Crystal record: Na2MgVF7 (Imma)

The starting structure is Materials Project mp-1210449.

VASP relaxed the atoms and the lattice in PBE+U, with PBE PAW potentials (F, Na_pv, Mg, V_pv), a 520 eV cutoff, Gaussian smearing of 0.05 eV, U = 3.25 eV on V d and 4×4×4 k-points along the computed cell's own vectors. r2SCAN was run once at that geometry, with no U, from the same starting spins. The spins are collinear and spin–orbit coupling is left out, so no moment has an orbital part. An atom's moment is the part within a sphere round it, so the atoms' moments needn't add up to the cell's. In a test, such moments on V to Ni lay typically 0.2 to 0.4 μB from measured ordered moments. In a test, a search of spin orders like the one below ended with antiparallel spins for three in four known antiferromagnets, and with parallel ones for seven in eight ferromagnets.

Computing times, on virtual CPUs of a shared server
Method | k-points | Work | Runs | Total CPU time
PBE+U (VASP) | 4×4×4 | 1 cell of 22 atoms, relaxed | 3 | 2.9 h
r2SCAN (VASP) | 4×4×4 | 1 cell of 22 atoms, fixed geometry | 1 | 94 min
A total includes any relaxation, mostly from another method's geometry, and further runs for band edges, spin states, other properties or references, whose cells and meshes can differ.

The PBE+U formation energy is against the pure elements, each relaxed by the same method but with no U on V. It includes the fitted corrections of Wang et al. (2021) that the Materials Project uses: −0.462 eV for each F and −1.700 eV for each V. In a test on known compounds, such values lay typically 0.05 eV per atom from measured enthalpies, and over 0.18 in one case of ten. It doesn't show whether the crystal is stable against other compounds.

The crystal is orthorhombic (Imma). Its 22-atom cell in JSON:
{"lattice_angstrom": [[-3.6569, 5.2169, 3.7848], [3.6569, -5.2169, 3.7848], [3.6569, 5.2169, -3.7848]], "species": ["F", "F", "F", "F", "F", "F", "F", "F", "F", "F", "F", "F", "F", "F", "Na", "Na", "Na", "Na", "Mg", "Mg", "V", "V"], "fractional": [[0.8237, 0.7304, 0.0933], [0.1371, 0.7304, 0.4067], [0.5515, 0.6356, 0.318], [0.8176, 0.2335, 0.182], [0.8176, 0.6356, 0.5841], [0.5515, 0.2335, 0.9159], [0.4485, 0.7665, 0.0841], [0.1824, 0.3644, 0.4159], [0.1824, 0.7665, 0.818], [0.4485, 0.3644, 0.682], [0.5868, 0.8368, 0.75], [0.1763, 0.2696, 0.9067], [0.8629, 0.2696, 0.5933], [0.4132, 0.1632, 0.25], [0.0, 0.0, 0.0], [0.5, 0.0, 0.5], [0.0, 0.5, 0.0], [0.0, 0.0, 0.5], [0.5, 0.0, 0.0], [0.5, 0.5, 0.5], [0.5, 0.5, 0.0], [0.0, 0.5, 0.5]]}

Spin moments in μB, in the same order of atoms:
PBE+U: 0.00 0.00 0.00 0.00 0.00 0.00 0.00 0.00 0.00 0.00 0.00 0.00 0.00 0.00 0.00 0.00 0.00 0.00 0.00 0.00 1.90 1.90
r2SCAN: 0.00 0.00 0.00 0.00 0.00 0.00 0.00 0.00 0.00 0.00 0.00 0.00 0.00 0.00 0.00 0.00 0.00 0.00 0.00 0.00 1.88 1.88

Net spin moment of the 22-atom cell: PBE+U gives 4.00 μB, r2SCAN gives 4.00 μB
Formation energy: PBE+U gives −3.356 eV/atom
Volume: PBE+U gives 13.13 Å³ per atom

In PBE+U the state given has parallel spins, and a gap at the computed k-points. Its spins started with sizes of 3 μB on V. The crystal was first relaxed from a start with parallel spins, and one other pattern of signs was then tried at that geometry. The first state is the one given. The other had antiparallel spins that cancel, and lay within 1 meV per atom of V of it, above or below. So small a difference leaves the true order open. The relaxation kept the symmetry of the atoms and their starting spins. Any distortions of under 0.02 Å were then averaged out.

The measured lattice constant a is 7.24 Å (quoted by Cai et al., 2009), while PBE+U gives 7.314 Å. The measured lattice constant c is 7.45 Å (quoted by Cai et al., 2009), while PBE+U gives 7.570 Å. The measured lattice constant b is 10.3 Å (quoted by Cai et al., 2009), while PBE+U gives 10.434 Å.